Crystal record: CuAgGaBO4 (I-4)

This crystal was built from Ag2GaBO4 (I-4) by replacing 50% of the Ag by Na in an ordered pattern, then replacing Na by Cu.

The geometry is from r2SCAN (VASP, 520 eV cutoff) under symmetry constraints. Values from the machine-learned potential SevenNet-l3i5 follow a separate relaxation.

Computing times, on virtual CPUs of a shared Intel Xeon server
Method | k-points | One run
r2SCAN (VASP) | 10×10×10 | 4.2 min on 6 CPUs
SevenNet-l3i5 | n/a | under 1 s on 1 CPU
One run is the wall time to compute the 8-atom cell from scratch, at fixed geometry with those k-points, plus any analysis of its bands, orbitals and charges, which differs between methods.

The density of states is a broadened average over interpolated bands, and can be 20% or more from the value at the Fermi level itself.

The crystal is tetragonal (I-4). Its primitive cell in JSON:
{"lattice_angstrom": [[-2.3881, 2.3881, 3.6666], [2.3881, -2.3881, 3.6666], [2.3881, 2.3881, -3.6666]], "species": ["B", "O", "O", "O", "O", "Ga", "Cu", "Ag"], "fractional": [[0.75, 0.25, 0.5], [0.4789, 0.9303, 0.1476], [0.0697, 0.2173, 0.5486], [0.7827, 0.3313, 0.8524], [0.6687, 0.5211, 0.4514], [0.5, 0.5, 0.0], [0.0, 0.0, 0.0], [0.25, 0.75, 0.5]]}

At 0 K, SevenNet-l3i5 finds it unstable, with imaginary vibration at the zone centre (down to 43i cm⁻¹).

Formation energy (eV/atom): r2SCAN gives −1.502, SevenNet-l3i5 gives −1.300
Volume per atom (Å³): r2SCAN gives 10.45, SevenNet-l3i5 gives 10.82
Density of states at E_F (states/eV per atom): r2SCAN gives 0.47

It has no band gap in r2SCAN, and the states at the Fermi level are mainly Cu d.